Relaxed structures: LaYC4

In LaYC4, every La atom was replaced by Ca or Er. Each began in the structure of LaYC4, and the atoms and the lattice relaxed within its symmetry.

LaYC4 (Cmmm), relaxed in WC (Quantum ESPRESSO):
{"group": "Cmmm", "cell": {"a": 5.348, "b": 6.359, "c": 5.34}, "sites": [["C", "4i", 0, 0.3982, 0], ["C", "4j", 0, 0.1029, 0.5], ["La", "2a", 0, 0, 0], ["Y", "2c", 0, 0.5, 0.5]]}

LaYC4 (Cmmm), relaxed in HSEsol (our DFT code):
{"group": "Cmmm", "cell": {"a": 5.359, "b": 6.341, "c": 5.341}, "sites": [["C", "4i", 0, 0.3993, 0], ["C", "4j", 0, 0.1018, 0.5], ["La", "2a", 0, 0, 0], ["Y", "2c", 0, 0.5, 0.5]]}

CaYC4 (Cmmm), relaxed in WC (Quantum ESPRESSO):
{"group": "Cmmm", "cell": {"a": 5.218, "b": 6.216, "c": 5.214}, "sites": [["C", "4i", 0, 0.3972, 0], ["C", "4j", 0, 0.1039, 0.5], ["Ca", "2a", 0, 0, 0], ["Y", "2c", 0, 0.5, 0.5]]}

CaYC4 (Cmmm), relaxed in HSEsol (our DFT code):
{"group": "Cmmm", "cell": {"a": 5.216, "b": 6.214, "c": 5.231}, "sites": [["C", "4i", 0, 0.3987, 0], ["C", "4j", 0, 0.1026, 0.5], ["Ca", "2a", 0, 0, 0], ["Y", "2c", 0, 0.5, 0.5]]}

CaYC4 (Cmmm), relaxed in HSE06 (our DFT code):
{"group": "Cmmm", "cell": {"a": 5.27, "b": 6.248, "c": 5.291}, "sites": [["C", "4i", 0, 0.3992, 0], ["C", "4j", 0, 0.1022, 0.5], ["Ca", "2a", 0, 0, 0], ["Y", "2c", 0, 0.5, 0.5]]}

YErC4 (Cmmm), held on the lattice of LaYC4, spin-polarized, relaxed in PBEsol (our DFT code):
{"group": "Cmmm", "cell": {"a": 5.342, "b": 6.352, "c": 5.327}, "sites": [["C", "4i", 0, 0.3978, 0], ["C", "4j", 0, 0.1023, 0.5], ["Er", "2a", 0, 0, 0], ["Y", "2c", 0, 0.5, 0.5]]}

YErC4 (Cmmm), held on the lattice of LaYC4, spin-polarized, relaxed in HSEsol (our DFT code) (doubtful):
{"group": "Cmmm", "cell": {"a": 5.359, "b": 6.34, "c": 5.341}, "sites": [["C", "4i", 0, 0.3978, 0], ["C", "4j", 0, 0.102, 0.5], ["Er", "2a", 0, 0, 0], ["Y", "2c", 0, 0.5, 0.5]]}

YErC4 (Cmmm), held on the lattice of LaYC4, spin-polarized, relaxed in HSE06 (our DFT code) (doubtful):
{"group": "Cmmm", "cell": {"a": 5.41, "b": 6.369, "c": 5.393}, "sites": [["C", "4i", 0, 0.3982, 0], ["C", "4j", 0, 0.1016, 0.5], ["Er", "2a", 0, 0, 0], ["Y", "2c", 0, 0.5, 0.5]]}
